Relaxed structures: CuNb2Sb3

In CuNb2Sb3, a fraction x of the Nb atoms was replaced by Ta. Every composition used one cell of 12 atoms with 4 of these sites, and the atoms and the lattice relaxed.

CuNb2Sb3 (P-4m2), relaxed in mBEEF (VASP):
{"group": "P-4m2", "cell": {"a": 3.72, "c": 8.315}, "sites": [["Cu", "1a", 0, 0, 0], ["Nb", "2g", 0, 0.5, 0.7405], ["Sb", "1b", 0.5, 0.5, 0], ["Sb", "2g", 0, 0.5, 0.3833]]}

Cu2TaNb3Sb6 (Fmm2), relaxed in PBEsol (GPAW):
{"group": "Fmm2", "cell": {"a": 7.444, "b": 7.466, "c": 16.61}, "sites": [["Cu", "8d", 0.2493, 0, 0.7503], ["Nb", "4a", 0, 0, 0.3798], ["Nb", "8b", 0.25, 0.25, 0.1203], ["Sb", "4a", 0, 0, 0.0583], ["Sb", "4a", 0, 0, 0.5584], ["Sb", "8b", 0.25, 0.25, 0.4418], ["Sb", "8c", 0, 0.2492, 0.2498], ["Ta", "4a", 0, 0, 0.8792]]}

Cu2TaNb3Sb6 (Fmm2), relaxed in mBEEF (VASP):
{"group": "Fmm2", "cell": {"a": 7.436, "b": 7.442, "c": 16.586}, "sites": [["Cu", "8d", 0.2485, 0, 0.7517], ["Nb", "4a", 0, 0, 0.3796], ["Nb", "8b", 0.25, 0.25, 0.1201], ["Sb", "4a", 0, 0, 0.0577], ["Sb", "4a", 0, 0, 0.5581], ["Sb", "8b", 0.25, 0.25, 0.4414], ["Sb", "8c", 0, 0.2492, 0.2496], ["Ta", "4a", 0, 0, 0.8792]]}

CuTaNbSb3 (I212121), relaxed in PBEsol (GPAW):
{"group": "I2_12_12_1", "cell": {"a": 5.273, "b": 5.273, "c": 16.601}, "sites": [["Cu", "4b", 0.25, 0.4986, 0], ["Nb", "4c", 0, 0.25, 0.3702], ["Sb", "4b", 0.25, 0.0016, 0.5], ["Sb", "4c", 0, 0.25, 0.1918], ["Sb", "4c", 0, 0.25, 0.6919], ["Ta", "4c", 0, 0.25, 0.8707]]}

CuTaNbSb3 (I212121), relaxed in mBEEF (VASP):
{"group": "I2_12_12_1", "cell": {"a": 5.257, "b": 5.257, "c": 16.572}, "sites": [["Cu", "4b", 0.25, 0.4994, 0.5], ["Nb", "4c", 0, 0.25, 0.3703], ["Sb", "4b", 0.25, 0.0003, 0], ["Sb", "4c", 0, 0.25, 0.1917], ["Sb", "4c", 0, 0.25, 0.692], ["Ta", "4c", 0, 0.25, 0.8706]]}

Cu2Ta3NbSb6 (Fmm2), relaxed in PBEsol (GPAW):
{"group": "Fmm2", "cell": {"a": 7.448, "b": 7.471, "c": 16.593}, "sites": [["Cu", "8c", 0, 0.2493, 0.2503], ["Nb", "4a", 0, 0, 0.6202], ["Sb", "4a", 0, 0, 0.442], ["Sb", "4a", 0, 0, 0.9421], ["Sb", "8b", 0.25, 0.25, 0.0581], ["Sb", "8d", 0.2492, 0, 0.7498], ["Ta", "4a", 0, 0, 0.1207], ["Ta", "8b", 0.25, 0.25, 0.3793]]}

Cu2Ta3NbSb6 (Fmm2), relaxed in mBEEF (VASP):
{"group": "Fmm2", "cell": {"a": 7.43, "b": 7.437, "c": 16.534}, "sites": [["Cu", "8c", 0, 0.2457, 0.2511], ["Nb", "4a", 0, 0, 0.6201], ["Sb", "4a", 0, 0, 0.4415], ["Sb", "4a", 0, 0, 0.942], ["Sb", "8b", 0.25, 0.25, 0.0578], ["Sb", "8d", 0.2478, 0, 0.7498], ["Ta", "4a", 0, 0, 0.1206], ["Ta", "8b", 0.25, 0.25, 0.3793]]}

CuTa2Sb3 (P-4m2), relaxed in mBEEF (VASP):
{"group": "P-4m2", "cell": {"a": 3.716, "c": 8.256}, "sites": [["Cu", "1a", 0, 0, 0], ["Sb", "1b", 0.5, 0.5, 0], ["Sb", "2g", 0, 0.5, 0.3844], ["Ta", "2g", 0, 0.5, 0.7413]]}
